Relaxed structures: NbPdSi

In NbPdSi, a fraction x of the Si atoms was replaced by Ge. Every composition used one cell of 12 atoms with 4 of these sites, and the atoms and the lattice relaxed.

Nb4Pd4Si3Ge (Pm), relaxed in PBEsol (VASP):
{"group": "Pm", "cell": {"a": 6.425, "b": 3.759, "c": 7.454, "beta": 90.0}, "sites": [["Ge", "1b", 0.7666, 0.5, 0.6325], ["Nb", "1a", 0.4691, 0, 0.6653], ["Nb", "1a", 0.974, 0, 0.8377], ["Nb", "1b", 0.0295, 0.5, 0.1638], ["Nb", "1b", 0.5256, 0.5, 0.3335], ["Pd", "1a", 0.3509, 0, 0.0625], ["Pd", "1a", 0.8539, 0, 0.4301], ["Pd", "1b", 0.1529, 0.5, 0.5614], ["Pd", "1b", 0.6452, 0.5, 0.9452], ["Si", "1a", 0.2319, 0, 0.3695], ["Si", "1a", 0.7324, 0, 0.1291], ["Si", "1b", 0.2682, 0.5, 0.8695]]}

Nb2Pd2SiGe (Pmn21), relaxed in PBEsol (VASP):
{"group": "Pmn2_1", "cell": {"a": 3.779, "b": 6.443, "c": 7.484}, "sites": [["Ge", "2a", 0, 0.0154, 0.1312], ["Nb", "2a", 0, 0.2826, 0.6648], ["Nb", "2a", 0, 0.7743, 0.835], ["Pd", "2a", 0, 0.4039, 0.0615], ["Pd", "2a", 0, 0.8917, 0.4381], ["Si", "2a", 0, 0.5172, 0.3694]]}

Nb4Pd4SiGe3 (Pm), relaxed in PBEsol (VASP):
{"group": "Pm", "cell": {"a": 6.456, "b": 3.795, "c": 7.527, "beta": 90.03}, "sites": [["Ge", "1a", 0.7658, 0, 0.3681], ["Ge", "1b", 0.2341, 0.5, 0.6332], ["Ge", "1b", 0.7346, 0.5, 0.8685], ["Nb", "1a", 0.0312, 0, 0.838], ["Nb", "1a", 0.5277, 0, 0.6651], ["Nb", "1b", 0.4695, 0.5, 0.3334], ["Nb", "1b", 0.9736, 0.5, 0.1641], ["Pd", "1a", 0.1528, 0, 0.4308], ["Pd", "1a", 0.6428, 0, 0.0618], ["Pd", "1b", 0.3489, 0.5, 0.9465], ["Pd", "1b", 0.8523, 0.5, 0.561], ["Si", "1a", 0.2668, 0, 0.1296]]}
